Computed properties of Ti2BiAs (R-3m)

Ti2BiAs was derived from Zr2BiAs (P63/mmc; itself a constructed crystal) by relaxing it anew from a structure of space group R-3m, then replacing Zr by Ti.

Our DFT code relaxed the cell in r2SCAN, with our DFT code's soft PAW datasets, plane waves to 500 eV, Gaussian smearing of 0.1 eV. That geometry also served for RPA@r2SCAN (VASP). A copy was also relaxed with the hybrid HSE06 (our DFT code) and PBEsol (our DFT code).

Computing times, on virtual CPUs of a shared AMD EPYC server
Method | k-points | One run
r2SCAN (our DFT code) | 12×12×12 | 64 s on 1 CPU
PBEsol (our DFT code) | 12×12×12 | 41 s on 1 CPU
r2SCAN+rVV10 (VASP) | 12×12×12 | not given
SCAN+rVV10 (VASP) | 12×12×12 | not given
HSE06 (our DFT code) | 10×10×10 | 41 s on 8 CPUs
RPA@r2SCAN (VASP) | n/a | not given
PBEsol+DMFT (w2dynamics) | 10×10×10 | not given
One run is the wall time to compute the 4-atom cell from scratch, at fixed geometry with those k-points, plus any analysis of its bands, orbitals and charges, which differs between methods. The RPA's time for a cell covers about twenty starts of its program, on the primitive cell and several k-meshes, which count as one run. DMFT's k-points and times are for primitive cells, which can have fewer atoms, and one run covers its bands and all the iterations of its loop.

The RPA's numerical error is about 5 meV per atom in a crystal with a clear gap and 15 in one without, or at times three times that, so it doesn't resolve smaller differences. HSE06 tends to make a metal's bands too wide and its moments too large, so a GGA is often nearer to measurement. The density of states is a broadened average over interpolated bands, and can be 20% or more from the value at the Fermi level itself.

Property | r2SCAN | HSE06 | PBEsol | RPA@r2SCAN
Formation energy (eV/atom) | −0.592 | −0.557 | −0.553 | −0.559
Volume per atom (Å³) | 20.19 | 19.78 | 19.60 | n/a
Bulk modulus (GPa) | 99 | 105 | 101 | n/a
Density of states at E_F (states/eV per atom) | 0.64 | 0.46 | 0.65 | n/a
Shear modulus (GPa) | 51 | 54 | 50 | n/a
Debye temperature from elasticity (K) | 312 | 318 | 307 | n/a
Highest phonon at Γ (cm⁻¹) | n/a | 299 | 303 | n/a

It has no band gap in r2SCAN, and the states at the Fermi level are mainly Ti d. It has none in HSE06 either. Dynamical mean-field theory (PBEsol+DMFT in w2dynamics; U = 3.7 eV and J = 0.57 eV on Ti d; a static U of 2 eV on As p) describes the paramagnet at 600 K. Such results depend on U and J, and some true Mott insulators stay metals. The paramagnet is a Fermi liquid. It has a mass enhancement of 1.2 and no large unscreened d moment.

At 0 K, PBEsol finds no imaginary vibration at the zone centre.

The crystal is trigonal (R-3m). Its primitive cell in fractional coordinates:
a, b, c = 3.785, 3.785, 6.865 Å; α, β, γ = 106°, 106°, 60°
As 0.5 0.5 0.5
Ti 0.2326 0.2326 0.6978
Ti 0.7674 0.7674 0.3022
Bi 0 0 0